Relaxed structures: MoB2

Hydrostatic pressure was applied to MoB2. The atoms and the lattice relaxed at each pressure.

MoB2 (P6/mmm), at 4 GPa, relaxed in PBEsol (our DFT code):
{"group": "P6/mmm", "cell": {"a": 3.007, "c": 3.264}, "sites": [["B", "2d", "1/3", "2/3", 0.5], ["Mo", "1a", 0, 0, 0]]}

MoB2 (P6/mmm), at 4 GPa, relaxed in PBE (GPAW):
{"group": "P6/mmm", "cell": {"a": 3.015, "c": 3.311}, "sites": [["B", "2d", "1/3", "2/3", 0.5], ["Mo", "1a", 0, 0, 0]]}

MoB2 (P6/mmm), at 8 GPa, relaxed in PBEsol (our DFT code):
{"group": "P6/mmm", "cell": {"a": 2.997, "c": 3.248}, "sites": [["B", "2d", "1/3", "2/3", 0.5], ["Mo", "1a", 0, 0, 0]]}

MoB2 (P6/mmm), at 8 GPa, relaxed in PBE (GPAW):
{"group": "P6/mmm", "cell": {"a": 3.004, "c": 3.293}, "sites": [["B", "2d", "1/3", "2/3", 0.5], ["Mo", "1a", 0, 0, 0]]}

MoB2 (P6/mmm), at 12 GPa, relaxed in PBEsol (our DFT code):
{"group": "P6/mmm", "cell": {"a": 2.987, "c": 3.233}, "sites": [["B", "2d", "1/3", "2/3", 0.5], ["Mo", "1a", 0, 0, 0]]}

MoB2 (P6/mmm), at 12 GPa, relaxed in PBE (GPAW):
{"group": "P6/mmm", "cell": {"a": 2.994, "c": 3.276}, "sites": [["B", "2d", "1/3", "2/3", 0.5], ["Mo", "1a", 0, 0, 0]]}

MoB2 (P6/mmm), at 16 GPa, relaxed in PBEsol (our DFT code):
{"group": "P6/mmm", "cell": {"a": 2.978, "c": 3.219}, "sites": [["B", "2d", "1/3", "2/3", 0.5], ["Mo", "1a", 0, 0, 0]]}

MoB2 (P6/mmm), at 16 GPa, relaxed in PBE (GPAW):
{"group": "P6/mmm", "cell": {"a": 2.985, "c": 3.261}, "sites": [["B", "2d", "1/3", "2/3", 0.5], ["Mo", "1a", 0, 0, 0]]}

MoB2 (P6/mmm), at 16 GPa, relaxed in r2SCAN (our DFT code):
{"group": "P6/mmm", "cell": {"a": 2.978, "c": 3.255}, "sites": [["B", "2d", "1/3", "2/3", 0.5], ["Mo", "1a", 0, 0, 0]]}
